Y3Se2 (P-3m1)

The starting structure is a calculated one from the Alexandria database (agm003193832).

How was it computed?
r2SCAN: meta-GGA DFT (our DFT code), gave the structure
PBEsol: plane-wave DFT (our DFT code), relaxed for itself

Computing times, on virtual CPUs of a shared AMD EPYC server
Method | k-points | One run
r2SCAN (our DFT code) | 12×12×4 | 38 s on 1 CPU
PBEsol (our DFT code) | 12×12×4 | 24 s on 1 CPU
MS-B86bl (VASP) | 12×12×4 | not given
rSCAN (VASP) | 12×12×4 | not given
HSE06 (our DFT code) | 10×10×3 | 38 s on 4 CPUs
One run is the wall time to compute the 5-atom cell from scratch, at fixed geometry with those k-points, plus any analysis of its bands, orbitals and charges, which differs between methods.

The plasma energy is the unscreened one, from the bands' slopes on the Fermi surface, which was sampled on a fine grid of its own, and not on the k-mesh. It is not the plasmon's energy, which is shifted by transitions between bands. Among metals that have been measured, Drude fits to optical data mostly come within 10% of such values for simple and noble metals. They are up to about 40% lower for transition metals and their compounds, and lower still for strongly correlated ones. The mean over directions is a root mean square. The resistivity is only the part that phonons cause in a perfect, ordered crystal, by the Boltzmann equation with harmonic phonons and no thermal expansion. In tests, half of 74 compounds measured 1.1 to 2 times r2SCAN's value, or 1.2 to 2.1 times PBEsol's, in part from their defects. A quarter measured more, carbides often several times as much, and a few about a third less than was computed. The mean over directions is the inverse of the mean conductivity, and is near a polycrystal's value.

Where are the atoms?
The crystal is trigonal (P-3m1). Its primitive cell in fractional coordinates:
a, b, c = 3.914, 3.914, 10.001 Å; α, β, γ = 90°, 90°, 120°
Se 0.3333 0.6667 0.8262
Se 0.6667 0.3333 0.1738
Y 0 0 0
Y 0.3333 0.6667 0.3587
Y 0.6667 0.3333 0.6413

What does the calculation predict?
Property | Method and value
Formation energy (eV/atom) | r2SCAN gives −1.597, PBEsol gives −1.446
Volume per atom (Å³) | r2SCAN gives 26.54, PBEsol gives 25.45
Resistivity from phonons at 300 K (mean over directions), in μΩ cm | r2SCAN gives 97, PBEsol gives 78
Drude plasma energy (mean over directions), in eV | r2SCAN gives 2.39, PBEsol gives 2.74

It has no band gap in r2SCAN, and the states at the Fermi level are mainly Y d. It has none in HSE06 either.

What is known of its stability?
At 0 K, r2SCAN finds no imaginary vibration in a supercell of 160 atoms.